Monoclinic MoNiB2 from first principles

The starting structure is a calculated one from the Alexandria database (agm003629775).

We optimised the atoms and lattice with plane-wave r2SCAN in our DFT code, keeping the symmetry. For comparison we relaxed it with PBEsol (our DFT code) and the machine-learned potential MACE-MPA-0.

Computing times, on virtual CPUs of a shared AMD EPYC server
Method | k-points | One run
r2SCAN (our DFT code) | 11×13×6 | 79 s on 1 CPU
r2SCAN (VASP) | 11×13×6 | not given
PBEsol (our DFT code) | 11×13×6 | 60 s on 1 CPU
r2SCAN (our DFT code, second run) | 11×13×6 | 54 s on 1 CPU
OFR2 (VASP) | 11×13×6 | not given
mBEEF (VASP) | 11×13×6 | not given
HSE06 (our DFT code) | 10×12×6 | 60 s on 6 CPUs
MACE-MPA-0 | n/a | under 1 s on 1 CPU
One run is the wall time to compute the 8-atom cell from scratch, at fixed geometry with those k-points, plus any analysis of its bands, orbitals and charges, which differs between methods.

The properties listed below are for a state with no moment on Ni. The density of states is a broadened average over interpolated bands, and can be 20% or more from the value at the Fermi level itself.

The crystal is monoclinic (P21/m). Its primitive cell in extended XYZ format, in Å:
8
Lattice="3.6881 0 -0.0023 0 3.0335 0 -0.8048 0 6.5594" pbc="T T T"
B 1.05 2.275 6.142
B 1.834 0.758 0.416
B 2.856 2.275 3.45
B 0.027 0.758 3.107
Ni 1.017 2.275 4.167
Ni 1.867 0.758 2.39
Mo 0.004 2.275 1.194
Mo 2.879 0.758 5.364

At 0 K, PBEsol finds no imaginary vibration at the zone centre.

Property | Method and value
Formation energy (eV/atom) | r2SCAN gives −0.364, PBEsol gives −0.417, MACE-MPA-0 gives −0.354
Volume per atom (Å³) | r2SCAN gives 9.17, PBEsol gives 9.08, MACE-MPA-0 gives 9.24
Bulk modulus (GPa) | PBEsol gives 308, MACE-MPA-0 gives 311
Density of states at E_F (states/eV per atom) | r2SCAN gives 0.25, PBEsol gives 0.26
Shear modulus (GPa) | PBEsol gives 167, MACE-MPA-0 gives 112
Debye temperature from elasticity (K) | PBEsol gives 722, MACE-MPA-0 gives 600
Highest phonon at Γ (cm⁻¹) | PBEsol gives 895, MACE-MPA-0 gives 844

It has no band gap in r2SCAN, and the states at the Fermi level are mainly Mo d and Ni d. It has none in HSE06 either.